Relaxed structures: TaW2Cu

In TaW2Cu, every Cu atom was replaced by Al, Co, Rh or Pt. Each began in the structure of TaW2Cu, and the atoms and the lattice relaxed within its symmetry.

TaW2Cu (Fm-3m), unstable to distortion according to a learned potential, relaxed in PBEsol (VASP):
{"group": "Fm-3m", "cell": {"a": 6.249}, "sites": [["Cu", "4a", 0, 0, 0], ["Ta", "4b", 0, 0, 0.5], ["W", "8c", 0.25, 0.25, 0.25]]}

TaW2Cu (Fm-3m), unstable to distortion according to a learned potential, relaxed in BEEF-vdW (VASP):
{"group": "Fm-3m", "cell": {"a": 6.334}, "sites": [["Cu", "4a", 0, 0, 0], ["Ta", "4b", 0, 0, 0.5], ["W", "8c", 0.25, 0.25, 0.25]]}

TaW2Al (Fm-3m), unstable to distortion according to a learned potential, relaxed in PBEsol (VASP):
{"group": "Fm-3m", "cell": {"a": 6.331}, "sites": [["Al", "4a", 0, 0, 0], ["Ta", "4b", 0, 0, 0.5], ["W", "8c", 0.25, 0.25, 0.25]]}

TaW2Al (Fm-3m), unstable to distortion according to a learned potential, relaxed in BEEF-vdW (VASP):
{"group": "Fm-3m", "cell": {"a": 6.396}, "sites": [["Al", "4a", 0, 0, 0], ["Ta", "4b", 0, 0, 0.5], ["W", "8c", 0.25, 0.25, 0.25]]}

TaW2Co (Fm-3m), spin-polarized, not the ground state, relaxed in BEEF-vdW (VASP):
{"group": "Fm-3m", "cell": {"a": 6.283}, "sites": [["Co", "4a", 0, 0, 0], ["Ta", "4b", 0, 0, 0.5], ["W", "8c", 0.25, 0.25, 0.25]]}

TaW2Co (Fm-3m), spin-polarized, not the ground state, relaxed in r2SCAN (GPAW):
{"group": "Fm-3m", "cell": {"a": 6.256}, "sites": [["Co", "4a", 0, 0, 0], ["Ta", "4b", 0, 0, 0.5], ["W", "8c", 0.25, 0.25, 0.25]]}

TaW2Rh (Fm-3m), relaxed in BEEF-vdW (VASP):
{"group": "Fm-3m", "cell": {"a": 6.386}, "sites": [["Rh", "4a", 0, 0, 0], ["Ta", "4b", 0, 0, 0.5], ["W", "8c", 0.25, 0.25, 0.25]]}

TaW2Rh (Fm-3m), relaxed in r2SCAN (GPAW):
{"group": "Fm-3m", "cell": {"a": 6.349}, "sites": [["Rh", "4a", 0, 0, 0], ["Ta", "4b", 0, 0, 0.5], ["W", "8c", 0.25, 0.25, 0.25]]}

TaW2Pt (Fm-3m), unstable to distortion according to a learned potential, relaxed in BEEF-vdW (VASP):
{"group": "Fm-3m", "cell": {"a": 6.433}, "sites": [["Pt", "4a", 0, 0, 0], ["Ta", "4b", 0, 0, 0.5], ["W", "8c", 0.25, 0.25, 0.25]]}

TaW2Pt (Fm-3m), unstable to distortion according to a learned potential, relaxed in r2SCAN (GPAW):
{"group": "Fm-3m", "cell": {"a": 6.393}, "sites": [["Pt", "4a", 0, 0, 0], ["Ta", "4b", 0, 0, 0.5], ["W", "8c", 0.25, 0.25, 0.25]]}

TaW2Al (Fm-3m), held on the lattice of TaW2Cu, relaxed in PBEsol (VASP):
{"group": "Fm-3m", "cell": {"a": 6.249}, "sites": [["Al", "4a", 0, 0, 0], ["Ta", "4b", 0, 0, 0.5], ["W", "8c", 0.25, 0.25, 0.25]]}

TaW2Al (Fm-3m), held on the lattice of TaW2Cu, relaxed in BEEF-vdW (VASP):
{"group": "Fm-3m", "cell": {"a": 6.334}, "sites": [["Al", "4a", 0, 0, 0], ["Ta", "4b", 0, 0, 0.5], ["W", "8c", 0.25, 0.25, 0.25]]}

TaW2Al (Fm-3m), held on the lattice of TaW2Cu, relaxed in r2SCAN (GPAW):
{"group": "Fm-3m", "cell": {"a": 6.287}, "sites": [["Al", "4a", 0, 0, 0], ["Ta", "4b", 0, 0, 0.5], ["W", "8c", 0.25, 0.25, 0.25]]}
